Relaxed structures: C7H6N4S3

In C7H6N4S3, every S atom was replaced by Se or Te. Each began in the structure of C7H6N4S3, and the atoms and the lattice relaxed within its symmetry.

C7H6N4S3 (P-1), relaxed in HSE06+D3 (VASP):
{"group": "P-1", "cell": {"a": 8.06, "b": 8.356, "c": 8.368, "alpha": 113.71, "beta": 97.99, "gamma": 98.28}, "sites": [["C", "2i", 0.1228, 0.8514, 0.0505], ["C", "2i", 0.1871, 0.6935, 0.0502], ["C", "2i", 0.2057, 0.5435, 0.9034], ["C", "2i", 0.2736, 0.4347, 0.9768], ["C", "2i", 0.3333, 0.1602, 0.7724], ["C", "2i", 0.3427, 0.4661, 0.2915], ["C", "2i", 0.3938, 0.0062, 0.7708], ["H", "2i", 0.0295, 0.8141, 0.9268], ["H", "2i", 0.0612, 0.9054, 0.1628], ["H", "2i", 0.2269, 0.9575, 0.0619], ["H", "2i", 0.2457, 0.3539, 0.2794], ["H", "2i", 0.3588, 0.5786, 0.421], ["H", "2i", 0.4623, 0.422, 0.276], ["N", "2i", 0.2396, 0.6798, 0.202], ["N", "2i", 0.2883, 0.5262, 0.1574], ["N", "2i", 0.3215, 0.2768, 0.9236], ["N", "2i", 0.4409, 0.8791, 0.7615], ["S", "2i", 0.0706, 0.2431, 0.5556], ["S", "2i", 0.1544, 0.5125, 0.6845], ["S", "2i", 0.2893, 0.1478, 0.5549]]}

C7H6N4Se3 (P-1), relaxed in rVV10 (our DFT code):
{"group": "P-1", "cell": {"a": 7.897, "b": 8.304, "c": 8.606, "alpha": 110.72, "beta": 92.29, "gamma": 101.71}, "sites": [["C", "2i", 0.1312, 0.8575, 0.0574], ["C", "2i", 0.194, 0.6974, 0.0509], ["C", "2i", 0.2186, 0.5569, 0.9092], ["C", "2i", 0.2785, 0.4379, 0.9724], ["C", "2i", 0.324, 0.4421, 0.269], ["C", "2i", 0.3452, 0.1637, 0.7802], ["C", "2i", 0.407, 0.0167, 0.79], ["H", "2i", 0.041, 0.8274, 0.9448], ["H", "2i", 0.0635, 0.9027, 0.1683], ["H", "2i", 0.2025, 0.3669, 0.2923], ["H", "2i", 0.2398, 0.9672, 0.0641], ["H", "2i", 0.3852, 0.5516, 0.3852], ["H", "2i", 0.4116, 0.354, 0.2225], ["N", "2i", 0.2363, 0.6712, 0.1931], ["N", "2i", 0.2856, 0.5173, 0.1456], ["N", "2i", 0.3274, 0.2826, 0.9189], ["N", "2i", 0.456, 0.8926, 0.7888], ["Se", "2i", 0.0433, 0.2381, 0.5631], ["Se", "2i", 0.1766, 0.5466, 0.6864], ["Se", "2i", 0.3045, 0.1302, 0.5415]]}

C7H6N4Se3 (P-1), relaxed in r2SCAN+D3(BJ) (our DFT code):
{"group": "P-1", "cell": {"a": 7.922, "b": 8.356, "c": 8.582, "alpha": 111.85, "beta": 93.81, "gamma": 100.47}, "sites": [["C", "2i", 0.125, 0.8492, 0.0542], ["C", "2i", 0.1895, 0.6913, 0.0487], ["C", "2i", 0.215, 0.5498, 0.9069], ["C", "2i", 0.2781, 0.4352, 0.9727], ["C", "2i", 0.3258, 0.4474, 0.2712], ["C", "2i", 0.35, 0.1637, 0.7832], ["C", "2i", 0.4083, 0.0156, 0.7931], ["H", "2i", 0.0333, 0.817, 0.9405], ["H", "2i", 0.0602, 0.8967, 0.1653], ["H", "2i", 0.2094, 0.3633, 0.2842], ["H", "2i", 0.231, 0.9566, 0.0612], ["H", "2i", 0.374, 0.5587, 0.3915], ["H", "2i", 0.423, 0.37, 0.2325], ["N", "2i", 0.2335, 0.6691, 0.1922], ["N", "2i", 0.2845, 0.5176, 0.1462], ["N", "2i", 0.328, 0.2812, 0.9218], ["N", "2i", 0.4532, 0.8907, 0.7916], ["Se", "2i", 0.0583, 0.2303, 0.5532], ["Se", "2i", 0.1703, 0.5341, 0.6836], ["Se", "2i", 0.319, 0.1354, 0.5475]]}

C7H6N4Te3 (P-1), relaxed in rVV10 (our DFT code):
{"group": "P-1", "cell": {"a": 8.129, "b": 8.216, "c": 9.303, "alpha": 73.73, "beta": 85.43, "gamma": 75.18}, "sites": [["C", "2i", 0.1296, 0.1563, 0.0377], ["C", "2i", 0.1915, 0.3157, 0.0275], ["C", "2i", 0.2345, 0.4374, 0.8991], ["C", "2i", 0.2842, 0.5639, 0.954], ["C", "2i", 0.2909, 0.5954, 0.2191], ["C", "2i", 0.3773, 0.8188, 0.7856], ["C", "2i", 0.4425, 0.9566, 0.8062], ["H", "2i", 0.0472, 0.131, 0.1368], ["H", "2i", 0.0581, 0.1728, 0.9371], ["H", "2i", 0.1666, 0.6631, 0.2557], ["H", "2i", 0.2364, 0.0402, 0.0484], ["H", "2i", 0.3569, 0.4973, 0.3164], ["H", "2i", 0.3667, 0.6897, 0.1689], ["N", "2i", 0.2128, 0.3598, 0.1538], ["N", "2i", 0.2675, 0.5067, 0.1096], ["N", "2i", 0.3416, 0.7099, 0.9059], ["N", "2i", 0.4939, 0.0754, 0.8121], ["Te", "2i", 0.054, 0.7608, 0.5651], ["Te", "2i", 0.2217, 0.4139, 0.6807], ["Te", "2i", 0.3644, 0.8561, 0.5411]]}

C7H6N4Te3 (P-1), relaxed in r2SCAN+D3(BJ) (our DFT code):
{"group": "P-1", "cell": {"a": 8.173, "b": 8.281, "c": 9.303, "alpha": 73.04, "beta": 85.84, "gamma": 75.45}, "sites": [["C", "2i", 0.1312, 0.1621, 0.0386], ["C", "2i", 0.1927, 0.3198, 0.0267], ["C", "2i", 0.2348, 0.4407, 0.8978], ["C", "2i", 0.2851, 0.5651, 0.9519], ["C", "2i", 0.2938, 0.5938, 0.215], ["C", "2i", 0.3767, 0.8185, 0.7842], ["C", "2i", 0.4394, 0.9556, 0.8058], ["H", "2i", 0.0547, 0.1809, 0.9409], ["H", "2i", 0.0557, 0.1335, 0.1401], ["H", "2i", 0.1718, 0.6624, 0.249], ["H", "2i", 0.2365, 0.0491, 0.0447], ["H", "2i", 0.357, 0.4958, 0.3132], ["H", "2i", 0.3708, 0.6853, 0.1652], ["N", "2i", 0.2148, 0.3629, 0.1516], ["N", "2i", 0.2691, 0.5074, 0.1066], ["N", "2i", 0.3413, 0.71, 0.9039], ["N", "2i", 0.4879, 0.0729, 0.8138], ["Te", "2i", 0.066, 0.7595, 0.5616], ["Te", "2i", 0.2202, 0.4192, 0.6821], ["Te", "2i", 0.3655, 0.8548, 0.5438]]}

C7H6N4Se3 (P-1), held on the lattice of C7H6N4S3, relaxed in HSE06+D3 (VASP):
{"group": "P-1", "cell": {"a": 8.05, "b": 8.356, "c": 8.368, "alpha": 113.76, "beta": 97.91, "gamma": 98.25}, "sites": [["C", "2i", 0.1198, 0.8477, 0.0585], ["C", "2i", 0.1857, 0.6903, 0.0572], ["C", "2i", 0.2082, 0.5435, 0.9101], ["C", "2i", 0.2754, 0.4331, 0.9815], ["C", "2i", 0.3386, 0.4571, 0.2929], ["C", "2i", 0.3494, 0.1602, 0.7856], ["C", "2i", 0.4022, 0.0058, 0.7903], ["H", "2i", 0.0283, 0.8106, 0.9336], ["H", "2i", 0.0547, 0.8985, 0.1686], ["H", "2i", 0.2233, 0.9559, 0.0729], ["H", "2i", 0.241, 0.3436, 0.2772], ["H", "2i", 0.3533, 0.5669, 0.4237], ["H", "2i", 0.459, 0.4143, 0.2774], ["N", "2i", 0.2351, 0.6737, 0.2081], ["N", "2i", 0.2859, 0.5211, 0.1618], ["N", "2i", 0.3249, 0.2763, 0.9299], ["N", "2i", 0.4422, 0.8754, 0.7816], ["Se", "2i", 0.0586, 0.214, 0.5299], ["Se", "2i", 0.1513, 0.5213, 0.6768], ["Se", "2i", 0.3265, 0.1413, 0.5466]]}

C7H6N4Se3 (P-1), held on the lattice of C7H6N4S3, relaxed in rVV10 (our DFT code):
{"group": "P-1", "cell": {"a": 7.818, "b": 8.254, "c": 8.276, "alpha": 113.17, "beta": 99.89, "gamma": 97.16}, "sites": [["C", "2i", 0.1207, 0.0646, 0.856], ["C", "2i", 0.1876, 0.0648, 0.6974], ["C", "2i", 0.2096, 0.9155, 0.5495], ["C", "2i", 0.2768, 0.9868, 0.4356], ["C", "2i", 0.3402, 0.303, 0.4559], ["C", "2i", 0.3537, 0.7886, 0.1605], ["C", "2i", 0.4045, 0.7938, 0.0047], ["H", "2i", 0.0253, 0.9378, 0.8163], ["H", "2i", 0.0541, 0.1771, 0.9083], ["H", "2i", 0.2291, 0.0762, 0.9669], ["H", "2i", 0.238, 0.2842, 0.337], ["H", "2i", 0.3543, 0.4365, 0.5648], ["H", "2i", 0.4654, 0.2867, 0.4158], ["N", "2i", 0.2369, 0.2195, 0.6799], ["N", "2i", 0.2871, 0.1712, 0.5235], ["N", "2i", 0.3261, 0.9348, 0.2774], ["N", "2i", 0.4441, 0.7841, 0.8717], ["Se", "2i", 0.0483, 0.5278, 0.2085], ["Se", "2i", 0.1497, 0.6775, 0.5284], ["Se", "2i", 0.3351, 0.5418, 0.1417]]}

C7H6N4Se3 (P-1), held on the lattice of C7H6N4S3, relaxed in r2SCAN+D3(BJ) (our DFT code):
{"group": "P-1", "cell": {"a": 7.849, "b": 8.235, "c": 8.275, "alpha": 113.35, "beta": 99.52, "gamma": 97.47}, "sites": [["C", "2i", 0.1206, 0.0643, 0.8532], ["C", "2i", 0.1873, 0.0639, 0.6951], ["C", "2i", 0.2084, 0.9145, 0.5473], ["C", "2i", 0.2764, 0.9861, 0.4348], ["C", "2i", 0.3413, 0.302, 0.4575], ["C", "2i", 0.352, 0.7883, 0.1614], ["C", "2i", 0.4034, 0.7927, 0.006], ["H", "2i", 0.0268, 0.9376, 0.8144], ["H", "2i", 0.054, 0.1759, 0.9038], ["H", "2i", 0.2277, 0.078, 0.9637], ["H", "2i", 0.24, 0.2845, 0.3408], ["H", "2i", 0.3563, 0.4346, 0.5672], ["H", "2i", 0.4647, 0.2856, 0.4165], ["N", "2i", 0.2381, 0.2178, 0.6783], ["N", "2i", 0.2877, 0.1698, 0.5233], ["N", "2i", 0.3258, 0.9347, 0.2776], ["N", "2i", 0.4427, 0.7833, 0.8741], ["Se", "2i", 0.0523, 0.5306, 0.2118], ["Se", "2i", 0.1471, 0.6783, 0.525], ["Se", "2i", 0.3308, 0.5453, 0.1446]]}
